Relaxed structures: Sn3GeS4Se4

In a sheet of Sn3GeS4Se4, one S atom in 12 (site 3 of 4) was replaced by N, Cl or As. All runs used one cell of 36 atoms, in which the atoms and the in-plane lattice relaxed.

A sheet of Sn3GeS4Se4, relaxed in r2SCAN:
36
Lattice="11.1061 0 0 0 12.7707 0 0 0 16.3333" pbc="T T F"
Se 0 10.583 6.499
Se 3.702 10.583 6.499
Se 7.404 10.583 6.499
Se 1.851 7.493 6.557
Se 5.553 7.493 6.557
Se 9.255 7.493 6.557
S 1.851 1.117 6.712
S 5.553 1.117 6.712
S 9.255 1.117 6.712
S 0 4.242 6.801
S 3.702 4.242 6.801
S 7.404 4.242 6.801
Ge 1.851 9.594 8.031
Ge 5.553 9.594 8.031
Ge 9.255 9.594 8.031
Sn 0 12.718 8.087
Sn 3.702 12.718 8.087
Sn 7.404 12.718 8.087
Sn 1.851 3.187 8.25
Sn 5.553 3.187 8.25
Sn 9.255 3.187 8.25
Sn 0 6.445 8.184
Sn 3.702 6.445 8.184
Sn 7.404 6.445 8.184
S 0 8.681 9.428
S 3.702 8.681 9.428
S 7.404 8.681 9.428
S 1.851 11.525 9.455
S 5.553 11.525 9.455
S 9.255 11.525 9.455
Se 0 2.017 9.821
Se 3.702 2.017 9.821
Se 7.404 2.017 9.821
Se 1.851 5.408 9.824
Se 5.553 5.408 9.824
Se 9.255 5.408 9.824

A sheet of Sn3GeS4Se4, relaxed in PBEsol:
36
Lattice="11.0178 0 0 0 12.6707 0 0 0 16.3333" pbc="T T F"
Se 1.836 7.442 6.544
Se 5.509 7.442 6.544
Se 9.181 7.442 6.544
Se 0 10.491 6.494
Se 3.673 10.491 6.494
Se 7.345 10.491 6.494
S 1.836 1.108 6.699
S 5.509 1.108 6.699
S 9.181 1.108 6.699
S 0 4.21 6.782
S 3.673 4.21 6.782
S 7.345 4.21 6.782
Ge 1.836 9.516 8.035
Ge 5.509 9.516 8.035
Ge 9.181 9.516 8.035
Sn 0 12.618 8.091
Sn 3.673 12.618 8.091
Sn 7.345 12.618 8.091
Sn 1.836 3.163 8.246
Sn 5.509 3.163 8.246
Sn 9.181 3.163 8.246
Sn 0 6.395 8.181
Sn 3.673 6.395 8.181
Sn 7.345 6.395 8.181
S 0 8.619 9.441
S 3.673 8.619 9.441
S 7.345 8.619 9.441
S 1.836 11.43 9.471
S 5.509 11.43 9.471
S 9.181 11.43 9.471
Se 0 2.003 9.831
Se 3.673 2.003 9.831
Se 7.345 2.003 9.831
Se 1.836 5.364 9.833
Se 5.509 5.364 9.833
Se 9.181 5.364 9.833

N substituting for S (site 3 of 4) in a sheet of Sn3GeS4Se4, 1 in 12, relaxed in r2SCAN:
36
Lattice="10.9146 0 0 0 12.7417 0 0 0 16.3333" pbc="T T F"
Se 1.819 7.494 6.495
Se 5.437 7.491 6.489
Se 9.116 7.491 6.489
Se 0.047 10.6 6.492
Se 3.591 10.6 6.492
Se 7.276 10.563 6.451
S 5.418 1.126 6.701
S 9.135 1.126 6.701
S 0.019 4.18 6.761
S 3.619 4.18 6.761
S 7.276 4.247 6.77
N 1.819 1.071 7.309
Ge 5.431 9.614 8.021
Ge 9.122 9.614 8.021
Sn 0.142 0.036 8.082
Sn 3.496 0.036 8.082
Sn 0.019 6.387 8.136
Sn 3.62 6.387 8.136
Sn 7.276 6.453 8.134
Ge 1.819 9.584 8.071
Sn 7.276 12.689 8.063
Sn 1.819 2.986 8.185
Sn 5.448 3.176 8.224
Sn 9.104 3.176 8.224
S 3.649 8.616 9.403
S 10.904 8.616 9.403
S 7.276 8.676 9.387
S 5.424 11.526 9.42
S 9.128 11.526 9.42
S 1.819 11.417 9.544
Se 7.276 2.016 9.826
Se 1.819 5.332 9.784
Se 5.469 5.404 9.806
Se 9.084 5.404 9.806
Se 3.71 2.071 9.926
Se 10.843 2.071 9.926

N substituting for S (site 3 of 4) in a sheet of Sn3GeS4Se4, 1 in 12, relaxed in PBEsol:
36
Lattice="10.8157 0 0 0 12.6409 0 0 0 16.3333" pbc="T T F"
Se 7.21 10.465 6.448
Se 5.386 7.448 6.484
Se 9.035 7.448 6.484
Se 1.803 7.455 6.493
Se 0.05 10.504 6.491
Se 3.556 10.504 6.491
S 5.371 1.117 6.682
S 9.05 1.117 6.682
S 0.018 4.156 6.736
S 3.588 4.156 6.736
S 7.21 4.225 6.746
N 1.803 1.063 7.269
Ge 5.381 9.532 8.027
Ge 9.04 9.532 8.027
Sn 0.136 0.033 8.083
Sn 3.469 0.033 8.083
Sn 0.017 6.335 8.138
Sn 3.588 6.335 8.138
Sn 7.21 6.407 8.137
Ge 1.803 9.5 8.086
Sn 7.21 12.589 8.062
Sn 1.803 2.968 8.174
Sn 5.401 3.154 8.213
Sn 9.02 3.154 8.213
S 3.616 8.544 9.428
S 10.804 8.544 9.428
S 7.21 8.616 9.408
S 5.37 11.436 9.436
S 9.051 11.436 9.436
S 1.803 11.324 9.564
Se 7.21 2.001 9.833
Se 1.803 5.262 9.79
Se 5.422 5.352 9.817
Se 8.999 5.352 9.817
Se 3.682 2.059 9.932
Se 10.739 2.059 9.932

Cl substituting for S (site 3 of 4) in a sheet of Sn3GeS4Se4, 1 in 12, relaxed in r2SCAN:
36
Lattice="11.1581 0 0 0 12.7894 0 0 0 16.3333" pbc="T T F"
Se 1.86 7.482 6.527
Se 5.577 7.486 6.517
Se 9.301 7.486 6.517
Se 3.729 10.636 6.508
Se 7.439 10.609 6.526
Se 11.149 10.636 6.508
Cl 1.86 1.117 6.641
S 5.563 1.079 6.73
S 9.314 1.079 6.73
S 0.031 4.245 6.795
S 3.689 4.245 6.795
S 7.439 4.24 6.755
Ge 1.86 9.608 8.013
Sn 7.439 6.448 8.134
Ge 5.598 9.579 8.051
Ge 9.28 9.579 8.051
Sn 7.439 12.727 8.122
Sn 5.585 3.198 8.218
Sn 9.292 3.198 8.218
Sn 3.729 6.487 8.153
Sn 11.148 6.487 8.153
Sn 3.827 12.655 8.187
Sn 11.051 12.655 8.187
Sn 1.86 3.326 8.322
S 3.728 8.696 9.427
S 7.439 8.65 9.433
S 11.15 8.696 9.427
S 1.86 11.612 9.449
S 5.621 11.538 9.539
S 9.256 11.538 9.539
Se 0.03 2.001 9.773
Se 3.69 2.001 9.773
Se 7.439 2.026 9.811
Se 5.577 5.424 9.783
Se 9.301 5.424 9.783
Se 1.86 5.497 9.845

Cl substituting for S (site 3 of 4) in a sheet of Sn3GeS4Se4, 1 in 12, relaxed in PBEsol:
36
Lattice="11.0744 0 0 0 12.6798 0 0 0 16.3333" pbc="T T F"
Se 1.846 7.427 6.52
Se 5.533 7.433 6.51
Se 9.233 7.433 6.51
Se 3.701 10.528 6.504
Se 7.383 10.505 6.519
Se 11.064 10.528 6.504
Cl 1.846 1.104 6.636
S 5.522 1.07 6.713
S 9.244 1.07 6.713
S 7.383 4.21 6.737
S 0.03 4.215 6.778
S 3.661 4.215 6.778
Ge 1.846 9.521 8.024
Sn 7.383 6.395 8.133
Ge 5.555 9.497 8.055
Ge 9.211 9.497 8.055
Sn 7.383 12.617 8.117
Sn 5.544 3.173 8.214
Sn 9.222 3.173 8.214
Sn 3.701 6.432 8.155
Sn 11.065 6.432 8.155
Sn 3.795 12.546 8.181
Sn 10.971 12.546 8.181
Sn 1.846 3.298 8.318
S 3.697 8.628 9.442
S 7.383 8.581 9.447
S 11.069 8.628 9.442
S 5.581 11.432 9.548
S 9.185 11.432 9.548
S 1.846 11.503 9.463
Se 0.028 1.983 9.782
Se 3.664 1.983 9.782
Se 7.383 2.008 9.818
Se 5.536 5.38 9.795
Se 9.23 5.38 9.795
Se 1.846 5.454 9.858

As substituting for S (site 3 of 4) in a sheet of Sn3GeS4Se4, 1 in 12, relaxed in r2SCAN:
36
Lattice="11.0308 0 0 0 12.8471 0 0 0 16.3333" pbc="T T F"
As 1.838 1.114 6.497
Se 3.682 10.609 6.528
Se 11.026 10.609 6.528
Se 7.354 10.668 6.518
Se 1.838 7.55 6.567
Se 5.53 7.557 6.559
Se 9.178 7.557 6.559
S 5.524 1.128 6.714
S 9.183 1.128 6.714
S 3.732 4.337 6.756
S 7.354 4.274 6.797
S 10.975 4.337 6.756
Ge 5.516 9.652 8.046
Ge 9.192 9.652 8.046
Sn 1.838 3.203 8.131
Ge 1.838 9.645 8.08
Sn 0.036 12.786 8.135
Sn 3.641 12.786 8.135
Sn 7.354 12.802 8.107
Sn 5.505 3.208 8.217
Sn 9.203 3.208 8.217
Sn 3.685 6.486 8.179
Sn 7.354 6.481 8.186
Sn 11.022 6.486 8.179
S 7.354 8.737 9.44
S 3.685 8.705 9.454
S 11.023 8.705 9.454
S 1.838 11.534 9.542
S 5.502 11.6 9.467
S 9.206 11.6 9.467
Se 7.354 2.036 9.83
Se 3.693 2.057 9.848
Se 11.015 2.057 9.848
Se 1.838 5.374 9.779
Se 5.519 5.423 9.831
Se 9.188 5.423 9.831

As substituting for S (site 3 of 4) in a sheet of Sn3GeS4Se4, 1 in 12, relaxed in PBEsol:
36
Lattice="10.9208 0 0 0 12.751 0 0 0 16.3333" pbc="T T F"
As 1.82 1.086 6.489
Se 5.478 7.514 6.544
Se 9.084 7.514 6.544
Se 3.645 10.52 6.525
Se 10.916 10.52 6.525
Se 7.281 10.584 6.517
Se 1.82 7.512 6.553
S 5.47 1.114 6.703
S 9.091 1.114 6.703
S 3.696 4.315 6.728
S 10.865 4.315 6.728
S 7.281 4.246 6.772
Sn 1.82 3.175 8.116
Ge 1.82 9.577 8.089
Ge 5.461 9.579 8.056
Ge 9.1 9.579 8.056
Sn 0.038 12.695 8.14
Sn 3.602 12.695 8.14
Sn 7.281 12.707 8.116
Sn 5.448 3.183 8.204
Sn 9.113 3.183 8.204
Sn 3.649 6.439 8.174
Sn 7.281 6.43 8.181
Sn 10.912 6.439 8.174
S 3.649 8.641 9.47
S 10.913 8.641 9.47
S 7.281 8.672 9.457
S 5.444 11.508 9.488
S 9.117 11.508 9.488
S 1.82 11.441 9.567
Se 7.281 2.029 9.842
Se 1.82 5.318 9.784
Se 5.463 5.373 9.838
Se 9.098 5.373 9.838
Se 3.657 2.054 9.862
Se 10.905 2.054 9.862
